Relaxed structures: Ba2MnZn2As2O2

Biaxial strain was applied to Ba2MnZn2As2O2 in the (001) plane. Positive strain is tensile. The atoms and the rest of the lattice relaxed, so that the only stress is the imposed one.

Ba2MnZn2As2O2 (I4/mmm), spin-polarized, relaxed in r2SCAN:
{"group": "I4/mmm", "cell": {"a": 4.222, "c": 19.49}, "sites": [["As", "4e", 0, 0, 0.1751], ["Ba", "4e", 0, 0, 0.4086], ["Mn", "2a", 0, 0, 0], ["O", "4c", 0, 0.5, 0], ["Zn", "4d", 0, 0.5, 0.25]]}

Ba2MnZn2As2O2 (I4/mmm), spin-polarized, relaxed in PBEsol:
{"group": "I4/mmm", "cell": {"a": 4.152, "c": 19.264}, "sites": [["As", "4e", 0, 0, 0.1732], ["Ba", "4e", 0, 0, 0.4077], ["Mn", "2a", 0, 0, 0], ["O", "4c", 0, 0.5, 0], ["Zn", "4d", 0, 0.5, 0.25]]}

Ba2MnZn2As2O2 (I4/mmm), spin-polarized, relaxed in r2SCAN+rVV10:
{"group": "I4/mmm", "cell": {"a": 4.209, "c": 19.284}, "sites": [["As", "4e", 0, 0, 0.1744], ["Ba", "4e", 0, 0, 0.4083], ["Mn", "2a", 0, 0, 0], ["O", "4c", 0, 0.5, 0], ["Zn", "4d", 0, 0.5, 0.25]]}

Ba2MnZn2As2O2 (I4/mmm), spin-polarized, relaxed in HSE06:
{"group": "I4/mmm", "cell": {"a": 4.236, "c": 19.652}, "sites": [["As", "4e", 0, 0, 0.1744], ["Ba", "4e", 0, 0, 0.411], ["Mn", "2a", 0, 0, 0], ["O", "4c", 0, 0.5, 0], ["Zn", "4d", 0, 0.5, 0.25]]}

Ba2MnZn2As2O2 (I4/mmm), -1% biaxial strain in the (001) plane, spin-polarized, relaxed in r2SCAN:
{"group": "I4/mmm", "cell": {"a": 4.18, "c": 19.681}, "sites": [["As", "4e", 0, 0, 0.1752], ["Ba", "4e", 0, 0, 0.4087], ["Mn", "2a", 0, 0, 0], ["O", "4c", 0, 0.5, 0], ["Zn", "4d", 0, 0.5, 0.25]]}

Ba2MnZn2As2O2 (I4/mmm), -1% biaxial strain in the (001) plane, spin-polarized, relaxed in PBEsol:
{"group": "I4/mmm", "cell": {"a": 4.11, "c": 19.621}, "sites": [["As", "4e", 0, 0, 0.1735], ["Ba", "4e", 0, 0, 0.4082], ["Mn", "2a", 0, 0, 0], ["O", "4c", 0, 0.5, 0], ["Zn", "4d", 0, 0.5, 0.25]]}

Ba2MnZn2As2O2 (I4/mmm), -1% biaxial strain in the (001) plane, spin-polarized, relaxed in r2SCAN+rVV10:
{"group": "I4/mmm", "cell": {"a": 4.167, "c": 19.483}, "sites": [["As", "4e", 0, 0, 0.1745], ["Ba", "4e", 0, 0, 0.4084], ["Mn", "2a", 0, 0, 0], ["O", "4c", 0, 0.5, 0], ["Zn", "4d", 0, 0.5, 0.25]]}

Ba2MnZn2As2O2 (I4/mmm), -1% biaxial strain in the (001) plane, spin-polarized, relaxed in HSE06:
{"group": "I4/mmm", "cell": {"a": 4.194, "c": 19.821}, "sites": [["As", "4e", 0, 0, 0.1744], ["Ba", "4e", 0, 0, 0.4111], ["Mn", "2a", 0, 0, 0], ["O", "4c", 0, 0.5, 0], ["Zn", "4d", 0, 0.5, 0.25]]}

Ba2MnZn2As2O2 (I4/mmm), -0.5% biaxial strain in the (001) plane, spin-polarized, relaxed in r2SCAN:
{"group": "I4/mmm", "cell": {"a": 4.201, "c": 19.583}, "sites": [["As", "4e", 0, 0, 0.1751], ["Ba", "4e", 0, 0, 0.4087], ["Mn", "2a", 0, 0, 0], ["O", "4c", 0, 0.5, 0], ["Zn", "4d", 0, 0.5, 0.25]]}

Ba2MnZn2As2O2 (I4/mmm), -0.5% biaxial strain in the (001) plane, spin-polarized, relaxed in PBEsol:
{"group": "I4/mmm", "cell": {"a": 4.131, "c": 19.424}, "sites": [["As", "4e", 0, 0, 0.1734], ["Ba", "4e", 0, 0, 0.4078], ["Mn", "2a", 0, 0, 0], ["O", "4c", 0, 0.5, 0], ["Zn", "4d", 0, 0.5, 0.25]]}

Ba2MnZn2As2O2 (I4/mmm), -0.5% biaxial strain in the (001) plane, spin-polarized, relaxed in r2SCAN+rVV10:
{"group": "I4/mmm", "cell": {"a": 4.188, "c": 19.383}, "sites": [["As", "4e", 0, 0, 0.1745], ["Ba", "4e", 0, 0, 0.4083], ["Mn", "2a", 0, 0, 0], ["O", "4c", 0, 0.5, 0], ["Zn", "4d", 0, 0.5, 0.25]]}

Ba2MnZn2As2O2 (I4/mmm), -0.5% biaxial strain in the (001) plane, spin-polarized, relaxed in HSE06:
{"group": "I4/mmm", "cell": {"a": 4.215, "c": 19.731}, "sites": [["As", "4e", 0, 0, 0.1744], ["Ba", "4e", 0, 0, 0.411], ["Mn", "2a", 0, 0, 0], ["O", "4c", 0, 0.5, 0], ["Zn", "4d", 0, 0.5, 0.25]]}

Ba2MnZn2As2O2 (I4/mmm), +0.5% biaxial strain in the (001) plane, spin-polarized, relaxed in r2SCAN:
{"group": "I4/mmm", "cell": {"a": 4.244, "c": 19.393}, "sites": [["As", "4e", 0, 0, 0.175], ["Ba", "4e", 0, 0, 0.4086], ["Mn", "2a", 0, 0, 0], ["O", "4c", 0, 0.5, 0], ["Zn", "4d", 0, 0.5, 0.25]]}

Ba2MnZn2As2O2 (I4/mmm), +0.5% biaxial strain in the (001) plane, spin-polarized, relaxed in PBEsol:
{"group": "I4/mmm", "cell": {"a": 4.173, "c": 19.135}, "sites": [["As", "4e", 0, 0, 0.1731], ["Ba", "4e", 0, 0, 0.4078], ["Mn", "2a", 0, 0, 0], ["O", "4c", 0, 0.5, 0], ["Zn", "4d", 0, 0.5, 0.25]]}

Ba2MnZn2As2O2 (I4/mmm), +0.5% biaxial strain in the (001) plane, spin-polarized, relaxed in r2SCAN+rVV10:
{"group": "I4/mmm", "cell": {"a": 4.23, "c": 19.186}, "sites": [["As", "4e", 0, 0, 0.1744], ["Ba", "4e", 0, 0, 0.4083], ["Mn", "2a", 0, 0, 0], ["O", "4c", 0, 0.5, 0], ["Zn", "4d", 0, 0.5, 0.25]]}

Ba2MnZn2As2O2 (I4/mmm), +0.5% biaxial strain in the (001) plane, spin-polarized, relaxed in HSE06:
{"group": "I4/mmm", "cell": {"a": 4.258, "c": 19.56}, "sites": [["As", "4e", 0, 0, 0.1744], ["Ba", "4e", 0, 0, 0.411], ["Mn", "2a", 0, 0, 0], ["O", "4c", 0, 0.5, 0], ["Zn", "4d", 0, 0.5, 0.25]]}

Ba2MnZn2As2O2 (I4/mmm), +1% biaxial strain in the (001) plane, spin-polarized, relaxed in r2SCAN:
{"group": "I4/mmm", "cell": {"a": 4.265, "c": 19.297}, "sites": [["As", "4e", 0, 0, 0.175], ["Ba", "4e", 0, 0, 0.4086], ["Mn", "2a", 0, 0, 0], ["O", "4c", 0, 0.5, 0], ["Zn", "4d", 0, 0.5, 0.25]]}

Ba2MnZn2As2O2 (I4/mmm), +1% biaxial strain in the (001) plane, spin-polarized, relaxed in PBEsol:
{"group": "I4/mmm", "cell": {"a": 4.193, "c": 19.016}, "sites": [["As", "4e", 0, 0, 0.173], ["Ba", "4e", 0, 0, 0.4078], ["Mn", "2a", 0, 0, 0], ["O", "4c", 0, 0.5, 0], ["Zn", "4d", 0, 0.5, 0.25]]}

Ba2MnZn2As2O2 (I4/mmm), +1% biaxial strain in the (001) plane, spin-polarized, relaxed in r2SCAN+rVV10:
{"group": "I4/mmm", "cell": {"a": 4.251, "c": 19.089}, "sites": [["As", "4e", 0, 0, 0.1743], ["Ba", "4e", 0, 0, 0.4082], ["Mn", "2a", 0, 0, 0], ["O", "4c", 0, 0.5, 0], ["Zn", "4d", 0, 0.5, 0.25]]}

Ba2MnZn2As2O2 (I4/mmm), +1% biaxial strain in the (001) plane, spin-polarized, relaxed in HSE06:
{"group": "I4/mmm", "cell": {"a": 4.279, "c": 19.474}, "sites": [["As", "4e", 0, 0, 0.1744], ["Ba", "4e", 0, 0, 0.411], ["Mn", "2a", 0, 0, 0], ["O", "4c", 0, 0.5, 0], ["Zn", "4d", 0, 0.5, 0.25]]}

Ba2MnZn2As2O2 (I4/mmm), +1% biaxial strain in the (001) plane, other dimensions held, spin-polarized, relaxed in r2SCAN:
{"group": "I4/mmm", "cell": {"a": 4.265, "c": 19.488}, "sites": [["As", "4e", 0, 0, 0.1754], ["Ba", "4e", 0, 0, 0.4089], ["Mn", "2a", 0, 0, 0], ["O", "4c", 0, 0.5, 0], ["Zn", "4d", 0, 0.5, 0.25]]}

Ba2MnZn2As2O2 (I4/mmm), +1% biaxial strain in the (001) plane, other dimensions held, spin-polarized, relaxed in PBEsol:
{"group": "I4/mmm", "cell": {"a": 4.193, "c": 19.264}, "sites": [["As", "4e", 0, 0, 0.1736], ["Ba", "4e", 0, 0, 0.4082], ["Mn", "2a", 0, 0, 0], ["O", "4c", 0, 0.5, 0], ["Zn", "4d", 0, 0.5, 0.25]]}

Ba2MnZn2As2O2 (I4/mmm), +1% biaxial strain in the (001) plane, other dimensions held, spin-polarized, relaxed in r2SCAN+rVV10:
{"group": "I4/mmm", "cell": {"a": 4.251, "c": 19.284}, "sites": [["As", "4e", 0, 0, 0.1747], ["Ba", "4e", 0, 0, 0.4085], ["Mn", "2a", 0, 0, 0], ["O", "4c", 0, 0.5, 0], ["Zn", "4d", 0, 0.5, 0.25]]}

Ba2MnZn2As2O2 (I4/mmm), +1% biaxial strain in the (001) plane, other dimensions held, spin-polarized, relaxed in HSE06:
{"group": "I4/mmm", "cell": {"a": 4.279, "c": 19.645}, "sites": [["As", "4e", 0, 0, 0.1747], ["Ba", "4e", 0, 0, 0.4113], ["Mn", "2a", 0, 0, 0], ["O", "4c", 0, 0.5, 0], ["Zn", "4d", 0, 0.5, 0.25]]}
